Relaxed structures: V5B6

In V5B6, one V atom in 20 (site 2 of 3) was replaced by Mn or Fe. All runs used one cell of 44 atoms, in which the atoms and the lattice relaxed.

Mn substituting for V (site 2 of 3) in V5B6 (Cmmm), 1 in 20, spin-polarized, relaxed in r2SCAN:
44
Lattice="0 0 6.0546 5.9261 -0.0001 -3.0273 1.4814 10.565 -3.0273" pbc="T T T"
B 5.926 9.698 -4.541
V 5.926 0.013 -3.027
B 4.44 4.779 -3.027
B 5.925 5.791 -3.027
Mn 2.963 8.132 -3.027
V 5.921 8.094 -3.027
B 4.445 0.861 -1.514
B 2.963 1.795 -1.513
B 5.927 1.796 -1.514
V 2.963 4.104 -1.514
V 5.926 4.109 -1.514
V 1.48 6.461 -1.513
V 4.446 6.461 -1.513
B 1.482 8.766 -1.515
B 4.443 8.765 -1.514
B 2.963 9.697 -1.517
B 5.926 9.698 -1.514
V 2.963 0.013 0
V 1.482 2.465 0
V 4.446 2.464 0
B 1.48 4.783 0
B 4.446 4.782 0
B 2.963 5.788 0
B 5.927 5.791 0
V 2.963 8.084 0
V 5.931 8.094 0
V 1.484 10.558 0
V 4.442 10.557 0
B 1.481 0.861 1.511
B 4.445 0.861 1.514
B 2.963 1.795 1.513
B 5.927 1.796 1.514
V 2.963 4.104 1.514
V 5.926 4.109 1.514
V 1.48 6.461 1.513
V 4.446 6.461 1.513
B 1.482 8.766 1.515
B 4.443 8.765 1.514
B 2.963 9.697 1.517
V 1.481 2.464 3.027
V 4.443 2.46 3.027
B 1.486 4.78 3.027
B 2.964 5.786 3.027
B 1.481 0.861 4.544

Mn substituting for V (site 2 of 3) in V5B6 (Cmmm), 1 in 20, spin-polarized, relaxed in PBEsol:
44
Lattice="0 0 6.0043 5.9049 -0.0002 -3.0021 1.4758 10.518 -3.0021" pbc="T T T"
B 5.904 9.653 -4.503
B 4.423 4.762 -3.002
B 5.902 5.767 -3.002
Mn 2.953 8.098 -3.002
V 5.9 8.057 -3.002
B 4.429 0.856 -1.501
B 2.952 1.79 -1.498
B 5.906 1.79 -1.504
V 2.952 4.088 -1.503
V 5.905 4.093 -1.501
V 1.475 6.435 -1.5
V 4.429 6.436 -1.5
B 1.479 8.717 -1.51
B 4.425 8.717 -1.509
B 2.952 9.647 -1.515
B 5.904 9.653 -1.501
V 0.004 0.006 0
V 2.948 0.003 0
V 1.478 2.461 0
V 4.432 2.459 0
B 1.474 4.761 0
B 4.43 4.76 0
B 2.952 5.761 0
B 5.907 5.767 0
V 2.952 8.048 0
V 5.91 8.056 0
V 1.482 10.504 0
V 4.421 10.503 0
B 1.476 0.856 1.496
B 4.429 0.856 1.501
B 2.952 1.79 1.498
B 5.906 1.79 1.504
V 2.952 4.088 1.503
V 5.905 4.093 1.501
V 1.475 6.435 1.5
V 4.429 6.436 1.5
B 1.479 8.717 1.51
B 4.425 8.717 1.509
B 2.952 9.647 1.515
V 1.477 2.457 3.002
V 4.423 2.455 3.002
B 1.481 4.761 3.002
B 2.953 5.792 3.002
B 1.476 0.856 4.508

Fe substituting for V (site 2 of 3) in V5B6 (Cmmm), 1 in 20, spin-polarized, relaxed in r2SCAN:
44
Lattice="0 0 6.0534 5.9255 0 -3.0267 1.4814 10.5589 -3.0267" pbc="T T T"
B 5.926 9.692 -4.54
V 5.924 0.011 -3.027
B 4.44 4.775 -3.027
B 5.926 5.79 -3.027
Fe 2.963 8.119 -3.027
V 5.925 8.092 -3.027
B 4.444 0.86 -1.513
B 2.962 1.793 -1.512
B 5.927 1.795 -1.515
V 2.963 4.102 -1.512
V 5.925 4.109 -1.513
V 1.481 6.46 -1.516
V 4.445 6.459 -1.515
B 1.482 8.76 -1.517
B 4.443 8.76 -1.517
B 2.963 9.688 -1.52
B 5.926 9.692 -1.514
V 2.964 0.011 0
V 1.482 2.465 0
V 4.446 2.462 0
B 1.479 4.782 0
B 4.446 4.782 0
B 2.963 5.789 0
B 5.925 5.79 0
V 2.962 8.086 0
V 5.926 8.091 0
V 1.482 10.55 0
V 4.443 10.55 0
B 1.481 0.859 1.508
B 4.444 0.86 1.513
B 2.962 1.793 1.512
B 5.927 1.795 1.515
V 2.963 4.102 1.512
V 5.925 4.109 1.513
V 1.481 6.46 1.516
V 4.445 6.459 1.515
B 1.482 8.76 1.517
B 4.443 8.76 1.517
B 2.963 9.688 1.52
V 1.482 2.462 3.027
V 4.442 2.458 3.027
B 1.485 4.777 3.027
B 2.963 5.777 3.027
B 1.481 0.859 4.546

Fe substituting for V (site 2 of 3) in V5B6 (Cmmm), 1 in 20, spin-polarized, relaxed in PBEsol:
44
Lattice="0 0 6.0051 5.9055 -0.0001 -3.0025 1.4762 10.5224 -3.0025" pbc="T T T"
B 5.905 9.656 -4.504
B 4.423 4.762 -3.003
B 5.904 5.77 -3.003
Fe 2.953 8.114 -3.003
V 5.901 8.058 -3.003
B 4.429 0.856 -1.501
B 2.952 1.79 -1.499
B 5.907 1.791 -1.503
V 2.952 4.088 -1.502
V 5.906 4.095 -1.501
V 1.475 6.438 -1.502
V 4.43 6.438 -1.502
B 1.479 8.722 -1.509
B 4.426 8.722 -1.508
B 2.953 9.651 -1.514
B 5.905 9.656 -1.501
V 0.002 0.012 0
V 2.951 0.01 0
V 1.477 2.461 0
V 4.433 2.458 0
B 1.474 4.765 0
B 4.431 4.764 0
B 2.953 5.766 0
B 5.907 5.77 0
V 2.952 8.047 0
V 5.909 8.057 0
V 1.482 10.508 0
V 4.423 10.507 0
B 1.476 0.856 1.496
B 4.429 0.856 1.501
B 2.952 1.79 1.499
B 5.907 1.791 1.503
V 2.952 4.088 1.502
V 5.906 4.095 1.501
V 1.475 6.438 1.502
V 4.43 6.438 1.502
B 1.479 8.722 1.509
B 4.426 8.722 1.508
B 2.953 9.651 1.514
V 1.477 2.458 3.003
V 4.425 2.453 3.003
B 1.482 4.763 3.003
B 2.953 5.777 3.003
B 1.476 0.856 4.51
